Relaxed structures: KTlPb2Br6

In KTlPb2Br6, every Pb atom was replaced by Ca or Ba. Each began in the structure of KTlPb2Br6, and the atoms and the lattice relaxed within its symmetry.

KTlPb2Br6 (R3), relaxed in PBEsol (GPAW):
{"group": "R3", "cell": {"a": 7.975, "c": 20.265}, "sites": [["Br", "9b", 0.0197, 0.6181, 0.5484], ["Br", "9b", 0.022, 0.4002, 0.0492], ["K", "3a", 0, 0, 0.0006], ["Pb", "3a", 0, 0, 0.2889], ["Pb", "3a", 0, 0, 0.7898], ["Tl", "3a", 0, 0, 0.4981]]}

KTlCa2Br6 (R3), relaxed in PBEsol (GPAW):
{"group": "R3", "cell": {"a": 7.784, "c": 19.41}, "sites": [["Br", "9b", 0.0791, 0.3461, 0.2864], ["Br", "9b", 0.0802, 0.7365, 0.7875], ["Ca", "3a", 0, 0, 0.2103], ["Ca", "3a", 0, 0, 0.7107], ["K", "3a", 0, 0, 0.9918], ["Tl", "3a", 0, 0, 0.4953]]}

KTlCa2Br6 (R3), relaxed in r2SCAN (VASP):
{"group": "R3", "cell": {"a": 7.884, "c": 19.545}, "sites": [["Br", "9b", 0.0795, 0.3442, 0.2874], ["Br", "9b", 0.084, 0.7414, 0.7882], ["Ca", "3a", 0, 0, 0.2109], ["Ca", "3a", 0, 0, 0.7105], ["K", "3a", 0, 0, 0.9907], ["Tl", "3a", 0, 0, 0.491]]}

KTlBa2Br6 (R3), relaxed in PBEsol (GPAW):
{"group": "R3", "cell": {"a": 8.235, "c": 21.096}, "sites": [["Ba", "3a", 0, 0, 0.2839], ["Ba", "3a", 0, 0, 0.7838], ["Br", "9b", 0.0104, 0.2956, 0.3862], ["Br", "9b", 0.0147, 0.7177, 0.8855], ["K", "3a", 0, 0, 0.9943], ["Tl", "3a", 0, 0, 0.493]]}

KTlCa2Br6 (R3), held on the lattice of KTlPb2Br6, relaxed in HSE06 (VASP):
{"group": "R3", "cell": {"a": 8.095, "c": 20.724}, "sites": [["Br", "9b", 0.0902, 0.3453, 0.2853], ["Br", "9b", 0.0937, 0.7506, 0.7863], ["Ca", "3a", 0, 0, 0.2081], ["Ca", "3a", 0, 0, 0.7098], ["K", "3a", 0, 0, 0.9966], ["Tl", "3a", 0, 0, 0.5007]]}

KTlCa2Br6 (R3), held on the lattice of KTlPb2Br6, relaxed in PBEsol (GPAW):
{"group": "R3", "cell": {"a": 7.975, "c": 20.264}, "sites": [["Br", "9b", 0.0871, 0.7432, 0.7863], ["Br", "9b", 0.0887, 0.3472, 0.2849], ["Ca", "3a", 0, 0, 0.208], ["Ca", "3a", 0, 0, 0.7102], ["K", "3a", 0, 0, 0.9959], ["Tl", "3a", 0, 0, 0.5021]]}

KTlCa2Br6 (R3), held on the lattice of KTlPb2Br6, relaxed in r2SCAN (VASP):
{"group": "R3", "cell": {"a": 8.092, "c": 20.392}, "sites": [["Br", "9b", 0.0096, 0.5849, 0.5464], ["Br", "9b", 0.0125, 0.4224, 0.0477], ["Ca", "3a", 0, 0, 0.29], ["Ca", "3a", 0, 0, 0.7913], ["K", "3a", 0, 0, 0.0051], ["Tl", "3a", 0, 0, 0.5015]]}
